Relaxed structures: RhSn2

In RhSn2, one Sn atom in 16 was replaced by Sc or Re. All runs used one cell of 24 atoms, in which the atoms and the lattice relaxed.

RhSn2 (I4/mcm), relaxed in HISS:
{"group": "I4/mcm", "cell": {"a": 6.372, "c": 5.65}, "sites": [["Rh", "4a", 0, 0, 0.25], ["Sn", "8h", 0.1623, 0.3377, 0.5]]}

Sc substituting for Sn in RhSn2 (I4/mcm), 1 in 16, relaxed in r2SCAN:
{"group": "Imm2", "cell": {"a": 9.161, "b": 11.374, "c": 9.045}, "sites": [["Rh", "8e", 0.2415, 0.1268, 0.7539], ["Rh", "8e", 0.249, 0.1249, 0.2435], ["Sc", "2b", 0, 0.5, 0.1865], ["Sn", "2a", 0, 0, 0.1607], ["Sn", "2a", 0, 0, 0.8402], ["Sn", "2b", 0, 0.5, 0.8406], ["Sn", "4c", 0.1631, 0.5, 0.4962], ["Sn", "4c", 0.1653, 0, 0.5009], ["Sn", "4d", 0, 0.2516, 0.3327], ["Sn", "4d", 0, 0.2532, 0.6579], ["Sn", "8e", 0.1611, 0.2586, 0.0018]]}

Sc substituting for Sn in RhSn2 (I4/mcm), 1 in 16, relaxed in PBEsol:
{"group": "Imm2", "cell": {"a": 9.118, "b": 11.268, "c": 9.008}, "sites": [["Rh", "8e", 0.2422, 0.1266, 0.7535], ["Rh", "8e", 0.2491, 0.125, 0.2441], ["Sc", "2b", 0, 0.5, 0.1852], ["Sn", "2a", 0, 0, 0.1605], ["Sn", "2a", 0, 0, 0.8403], ["Sn", "2b", 0, 0.5, 0.842], ["Sn", "4c", 0.1626, 0.5, 0.4965], ["Sn", "4c", 0.1645, 0, 0.5006], ["Sn", "4d", 0, 0.2519, 0.3331], ["Sn", "4d", 0, 0.2531, 0.6578], ["Sn", "8e", 0.1608, 0.2576, 0.0015]]}

Sc substituting for Sn in RhSn2 (I4/mcm), 1 in 16, relaxed in HSE06:
{"group": "Imm2", "cell": {"a": 9.123, "b": 11.298, "c": 9.022}, "sites": [["Rh", "8e", 0.2426, 0.1266, 0.7535], ["Rh", "8e", 0.2493, 0.125, 0.2439], ["Sc", "2b", 0, 0.5, 0.1859], ["Sn", "2a", 0, 0, 0.1606], ["Sn", "2a", 0, 0, 0.8397], ["Sn", "2b", 0, 0.5, 0.8394], ["Sn", "4c", 0.1634, 0.5, 0.4969], ["Sn", "4c", 0.1652, 0, 0.5006], ["Sn", "4d", 0, 0.2511, 0.3333], ["Sn", "4d", 0, 0.2527, 0.6586], ["Sn", "8e", 0.1614, 0.2575, 0.0015]]}

Re substituting for Sn in RhSn2 (I4/mcm), 1 in 16, relaxed in r2SCAN:
{"group": "Imm2", "cell": {"a": 9.195, "b": 11.366, "c": 8.899}, "sites": [["Re", "2b", 0, 0.5, 0.2092], ["Rh", "8e", 0.2392, 0.1241, 0.7479], ["Rh", "8e", 0.2457, 0.3751, 0.7451], ["Sn", "2a", 0, 0, 0.1657], ["Sn", "2a", 0, 0, 0.8389], ["Sn", "2b", 0, 0.5, 0.8785], ["Sn", "4c", 0.162, 0.5, 0.493], ["Sn", "4c", 0.1667, 0, 0.4964], ["Sn", "4d", 0, 0.2544, 0.6541], ["Sn", "4d", 0, 0.2616, 0.325], ["Sn", "8e", 0.159, 0.2559, 0.9997]]}

Re substituting for Sn in RhSn2 (I4/mcm), 1 in 16, relaxed in PBEsol:
{"group": "Imm2", "cell": {"a": 9.095, "b": 11.249, "c": 8.921}, "sites": [["Re", "2b", 0, 0.5, 0.1916], ["Rh", "8e", 0.2432, 0.1239, 0.7486], ["Rh", "8e", 0.2477, 0.375, 0.7466], ["Sn", "2a", 0, 0, 0.1637], ["Sn", "2a", 0, 0, 0.8397], ["Sn", "2b", 0, 0.5, 0.8717], ["Sn", "4c", 0.1602, 0.5, 0.4947], ["Sn", "4c", 0.1664, 0, 0.4979], ["Sn", "4d", 0, 0.2538, 0.6558], ["Sn", "4d", 0, 0.2602, 0.3274], ["Sn", "8e", 0.1595, 0.2554, 0.0002]]}

Re substituting for Sn in RhSn2 (I4/mcm), 1 in 16, relaxed in HSE06:
{"group": "Imm2", "cell": {"a": 9.189, "b": 11.295, "c": 8.85}, "sites": [["Re", "2b", 0, 0.5, 0.2206], ["Rh", "8e", 0.238, 0.1239, 0.7467], ["Rh", "8e", 0.2452, 0.3748, 0.7444], ["Sn", "2a", 0, 0, 0.1657], ["Sn", "2a", 0, 0, 0.8378], ["Sn", "2b", 0, 0.5, 0.8787], ["Sn", "4c", 0.1641, 0.5, 0.4935], ["Sn", "4c", 0.166, 0, 0.495], ["Sn", "4d", 0, 0.2541, 0.6539], ["Sn", "4d", 0, 0.2619, 0.3253], ["Sn", "8e", 0.1589, 0.2559, 0.9993]]}

Re substituting for Sn in RhSn2 (I4/mcm), 1 in 16, relaxed in HISS:
{"group": "Imm2", "cell": {"a": 9.08, "b": 11.275, "c": 8.836}, "sites": [["Re", "2b", 0, 0.5, 0.2188], ["Rh", "8e", 0.2439, 0.1241, 0.7462], ["Rh", "8e", 0.2449, 0.3748, 0.745], ["Sn", "2a", 0, 0, 0.1639], ["Sn", "2a", 0, 0, 0.8358], ["Sn", "2b", 0, 0.5, 0.8785], ["Sn", "4c", 0.1633, 0.5, 0.4954], ["Sn", "4c", 0.1666, 0, 0.4952], ["Sn", "4d", 0, 0.2527, 0.654], ["Sn", "4d", 0, 0.2567, 0.3274], ["Sn", "8e", 0.1584, 0.2543, 0.9986]]}
